Ca2Mn3O8 (C2/m)

The starting structure is Materials Project mp-18893.

VASP relaxed the atoms and the lattice in PBE+U, with PBE PAW potentials (O, Ca_pv, Mn_pv), a 520 eV cutoff, Gaussian smearing of 0.05 eV, U = 3.9 eV on Mn d and 5×5×5 k-points along the computed cell's own vectors. r2SCAN was run once at that geometry, with no U, from the same starting spins. The spins are collinear and spin–orbit coupling is left out, so no moment has an orbital part. An atom's moment is the part within a sphere round it, so the atoms' moments needn't add up to the cell's. In a test, such moments on V to Ni lay typically 0.2 to 0.4 μB from measured ordered moments. In a test, a search of spin orders like the one below ended with antiparallel spins for three in four known antiferromagnets, and with parallel ones for seven in eight ferromagnets.

Computing times, on virtual CPUs of a shared Intel Xeon server
Method | k-points | Work | Runs | Total CPU time
PBE+U (VASP) | 5×5×5 | 1 cell of 13 atoms, relaxed | 6 | 3.2 h
r2SCAN (VASP) | 5×5×5 | 1 cell of 13 atoms, fixed geometry | 1 | 32 min
A total includes any relaxation, mostly from another method's geometry, and further runs for band edges, spin states, other properties or references, whose cells and meshes can differ.

The PBE+U formation energy is against the pure elements, each relaxed by the same method but with no U on Mn. It includes the fitted corrections of Wang et al. (2021) that the Materials Project uses: −0.687 eV for each O and −1.668 eV for each Mn. In a test on known compounds, such values lay typically 0.05 eV per atom from measured enthalpies, and over 0.18 in one case of ten. It doesn't show whether the crystal is stable against other compounds.

The crystal is monoclinic (C2/m). Its 13-atom cell in POSCAR format:
Ca2Mn3O8
1.0
5.5472 -2.9691 -0.0168
5.5472 2.9691 -0.0168
-1.6823 0 4.7352
O Ca Mn
8 2 3
Direct
0.6033 0.6033 0.9577
0.3967 0.3967 0.0423
0.097 0.097 0.9031
0.903 0.903 0.0969
0.12 0.6767 0.6086
0.6767 0.12 0.6086
0.3233 0.88 0.3914
0.88 0.3233 0.3914
0.2775 0.2775 0.3372
0.7225 0.7225 0.6628
0 0 0.5
0.742 0.258 0
0.258 0.742 0

Spin moments in μB, in the same order of atoms:
PBE+U: −0.07 −0.07 −0.10 −0.10 −0.05 −0.05 −0.05 −0.05 0.01 0.01 3.14 3.13 3.13
r2SCAN: 0.02 0.02 −0.03 −0.03 0.02 0.02 0.02 0.02 0.02 0.02 2.92 2.90 2.90

Net spin moment of the 13-atom cell: PBE+U gives 9.00 μB, r2SCAN gives 9.00 μB
Formation energy: PBE+U gives −2.429 eV/atom
Volume: PBE+U gives 11.99 Å³ per atom

In PBE+U the state given has parallel spins, and a gap at the computed k-points. Its spins started with sizes of 5 μB on Mn. The crystal was first relaxed from a start with parallel spins, and two other patterns of signs were then tried at that geometry. The first state is the one given. The nearest other had antiparallel spins that cancel, and lay within 1 meV per atom of Mn of it, above or below. So small a difference leaves the true order open. The relaxation kept the symmetry of the atoms and their starting spins. Any distortions of under 0.02 Å were then averaged out.

The measured ordered moment of Mn is 2 μB at 4 K (Vera Stimpson et al., 2018; it includes the orbital moment), while PBE+U gives 3.14 μB.